Crystal record: Nb2VRu6Zn3 (Immm)

Nb2VRu6Zn3 was modelled from WRu2Zn (Fm-3m) by replacing W by Nb, then replacing 33.3% of the Nb by V in an ordered pattern.

Our DFT code relaxed the cell in r2SCAN, with our DFT code's soft PAW datasets, plane waves to 500 eV, Gaussian smearing of 0.1 eV. A copy was also relaxed with the hybrid HSE06 (our DFT code) and PBEsol (our DFT code).

Computing times, on virtual CPUs of a shared AMD EPYC server
Method | k-points | One run
r2SCAN (our DFT code) | 8×8×8 | 2 min on 1 CPU
PBEsol (our DFT code) | 8×8×8 | 69 s on 1 CPU
r2SCAN-L (VASP) | 8×8×8 | not given
r2SCAN+SOC (our DFT code) | 8×8×8 | 1.8 min on 4 CPUs
HSE06 (our DFT code) | 8×8×8 | 54 s on 16 CPUs
HSE03 (our DFT code) | 8×8×8 | 53 s on 16 CPUs
PBEsol+DMFT (w2dynamics) | 8×8×8 | not given
One run is the wall time to compute the 12-atom cell from scratch, at fixed geometry with those k-points, plus any analysis of its bands, orbitals and charges, which differs between methods. DMFT's k-points and times are for primitive cells, which can have fewer atoms, and one run covers its bands and all the iterations of its loop.

HSE06 tends to make a metal's bands too wide and its moments too large, so a GGA is often nearer to measurement. The density of states is a broadened average over interpolated bands, and can be 20% or more from the value at the Fermi level itself.

The crystal is orthorhombic (Immm). Its primitive cell in POSCAR format:
Nb2VRu6Zn3
1.0
0 3.0454 3.0454
6.0877 0 0
-3.0439 3.0368 -6.0822
Zn Ru V Nb
3 6 1 2
Direct
0 0.5 0
0.3282 0.8282 0.6565
0.6718 0.1718 0.3435
0.5 0.2367 0
0.8376 0.5939 0.6751
0.1624 0.9188 0.3249
0.5 0.7633 0
0.8376 0.0812 0.6751
0.1624 0.4061 0.3249
0 0 0
0.3352 0.3352 0.6704
0.6648 0.6648 0.3296

Property | Method and value
Formation energy (eV/atom) | r2SCAN gives −0.311, HSE06 gives −0.401, PBEsol gives −0.227
Volume per atom (Å³) | r2SCAN gives 14.09, HSE06 gives 13.97, PBEsol gives 13.87
Bulk modulus (GPa) | r2SCAN gives 240, PBEsol gives 245
Density of states within 0.4 eV of E_F (states/eV per atom) | r2SCAN gives 0.78, HSE06 gives 0.63, PBEsol gives 0.81
Shear modulus (GPa) | r2SCAN gives 89, PBEsol gives 86

It has no band gap in r2SCAN, and the states at the Fermi level are mainly Ru d. It has none in HSE06 or HSE03 either. Dynamical mean-field theory (PBEsol+DMFT in w2dynamics; U = 3 eV and J = 0.48 eV on Nb d; U = 4.7 eV and J = 0.62 eV on Ru d; U = 4.9 eV and J = 0.64 eV on V d) describes the paramagnet at 600 K. Such results depend on U and J. The paramagnet is a Fermi liquid. It has a mass enhancement of 1.2 and no large unscreened d moment.

At 0 K, PBEsol finds no imaginary vibration at the zone centre. Its r2SCAN energy of mixing from NbRu2Zn and VRu2Zn in the Fm-3m structure is +4 meV/atom.